Relaxed structures: In5AlP3Sb3

One point defect at a time was put into In5AlP3Sb3: P vacancy (site 2 of 3); P-on-In antisite (site 3 of 5). The perfect cell has 36 atoms. Its lattice was held, and the atoms relaxed.

A neutral P vacancy (site 2 of 3) in In5AlP3Sb3 (Cm), 36-atom cell, relaxed in r2SCAN:
35
Lattice="-7.2128 6.5476 0.0021 7.2128 6.5476 -0.0021 5.2489 0 -11.1412" pbc="T T T"
In 5.093 4.405 -11.13
In 5.093 8.69 -11.13
P 2.534 4.394 -10.734
P 2.534 8.701 -10.734
In 8.999 4.466 -9.792
In 8.999 8.629 -9.792
In 1.919 6.548 -9.467
P 6.535 4.366 -8.965
P 6.535 8.73 -8.965
P -0.609 6.548 -8.9
In 5.988 2.215 -7.597
In 6.039 6.548 -7.603
In 5.988 10.88 -7.597
Sb 3.206 2.191 -7.286
Sb 3.206 10.904 -7.286
Sb 3.298 6.548 -7.062
In -4.491 6.548 -5.662
In 2.686 4.333 -5.505
In 2.686 8.762 -5.505
Sb 7.214 6.548 -4.966
Sb -0.064 4.35 -4.941
Sb -0.064 8.745 -4.941
Al -0.595 2.152 -3.47
Al -0.595 10.943 -3.47
Al -0.456 6.548 -3.429
Sb -3.131 6.548 -3.227
Sb 3.996 4.563 -2.996
Sb 3.996 8.532 -2.996
In 3.192 2.202 -1.783
In 3.192 10.894 -1.783
P 0.586 2.231 -1.369
P 0.586 10.864 -1.369
P 0.625 6.548 -1.277
In 3.29 6.548 -0.915
In -6.763 6.548 -0.129

A neutral P vacancy (site 2 of 3) in In5AlP3Sb3 (Cm), 36-atom cell, relaxed in PBEsol:
35
Lattice="-7.1827 6.5077 0.0049 7.1827 6.5077 -0.0049 5.2313 0 -11.098" pbc="T T T"
In 5.078 4.377 -11.084
In 5.078 8.639 -11.084
P 2.529 4.365 -10.698
P 2.529 8.651 -10.698
In 8.969 4.445 -9.766
In 8.969 8.571 -9.766
In 1.912 6.508 -9.436
P 6.518 4.34 -8.931
P -0.602 6.508 -8.859
P 6.518 8.675 -8.931
In 5.963 2.201 -7.573
In 6.018 6.508 -7.576
In 5.963 10.814 -7.573
Sb 3.191 2.186 -7.268
Sb 3.191 10.83 -7.268
Sb 3.286 6.508 -7.038
In -4.461 6.508 -5.646
In 2.672 4.307 -5.481
In 2.672 8.709 -5.481
Sb 7.192 6.508 -4.955
Sb -0.071 4.323 -4.927
Sb -0.071 8.692 -4.927
Al -0.597 2.136 -3.452
Al -0.597 10.879 -3.452
Al -0.435 6.508 -3.407
Sb -3.109 6.508 -3.219
Sb 3.969 4.559 -2.978
Sb 3.969 8.456 -2.978
In 3.175 2.19 -1.781
In 3.175 10.825 -1.781
P 0.587 2.223 -1.358
P 0.587 10.792 -1.358
P 0.641 6.508 -1.257
In 3.284 6.508 -0.878
In -6.748 6.508 -0.121

A neutral P-on-In antisite (site 3 of 5) in In5AlP3Sb3 (Cm), 36-atom cell, relaxed in r2SCAN:
36
Lattice="-7.2128 6.5476 0.0021 7.2128 6.5476 -0.0021 5.2489 0 -11.1412" pbc="T T T"
P 2.535 4.335 -10.676
P 9.775 6.548 -10.685
P 2.535 8.76 -10.676
In 9.01 4.396 -9.467
In 1.941 6.548 -9.489
In 9.01 8.699 -9.467
P 6.458 4.443 -8.967
P -0.589 6.548 -8.951
P 6.458 8.652 -8.967
P 6.173 6.548 -7.741
In -1.178 4.358 -7.614
In -1.178 8.737 -7.614
Sb 3.627 6.548 -7.189
Sb 3.286 2.143 -7.108
Sb 3.286 10.952 -7.108
In 2.808 4.384 -5.573
In 2.808 8.711 -5.573
In 9.791 6.548 -5.499
Sb 0.043 4.373 -4.994
Sb 0.043 8.723 -4.994
Sb 7.069 6.548 -4.917
Al -0.497 2.194 -3.452
Al -0.526 6.548 -3.514
Al -0.497 10.902 -3.452
Sb 4.073 4.344 -3.11
Sb -3.17 6.548 -3.132
Sb 4.073 8.751 -3.11
In 3.11 2.172 -1.679
In 3.133 6.548 -1.695
In 3.11 10.923 -1.679
P 0.544 6.548 -1.367
P 0.555 2.188 -1.314
P 0.555 10.907 -1.314
In -0.157 4.367 -0.049
In 7.111 6.548 -0.006
In -0.157 8.728 -0.049

A neutral P-on-In antisite (site 3 of 5) in In5AlP3Sb3 (Cm), 36-atom cell, relaxed in PBEsol:
36
Lattice="-7.1827 6.5077 0.0049 7.1827 6.5077 -0.0049 5.2313 0 -11.098" pbc="T T T"
P 2.53 4.306 -10.63
P 9.739 6.508 -10.643
P 2.53 8.71 -10.63
In 1.936 6.508 -9.453
In 8.971 4.37 -9.429
In 8.971 8.645 -9.429
P 6.433 4.426 -8.921
P -0.583 6.508 -8.917
P 6.433 8.589 -8.921
P 6.151 6.508 -7.705
In -1.167 4.331 -7.59
In -1.167 8.684 -7.59
Sb 3.616 6.508 -7.164
Sb 3.278 2.126 -7.081
Sb 3.278 10.89 -7.081
In 2.806 4.358 -5.551
In 2.806 8.657 -5.551
In 9.742 6.508 -5.475
Sb 0.049 4.349 -4.985
Sb 0.049 8.666 -4.985
Sb 7.014 6.508 -4.942
Al -0.521 6.508 -3.5
Al -0.487 2.186 -3.447
Al -0.487 10.83 -3.447
Sb 4.061 4.317 -3.095
Sb -3.16 6.508 -3.116
Sb 4.061 8.699 -3.095
In 3.094 2.159 -1.667
In 3.118 6.508 -1.685
In 3.094 10.857 -1.667
P 0.544 6.508 -1.354
P 0.553 2.173 -1.305
P 0.553 10.842 -1.305
In -0.157 4.342 -0.044
In 7.079 6.508 -0.007
In -0.157 8.674 -0.044
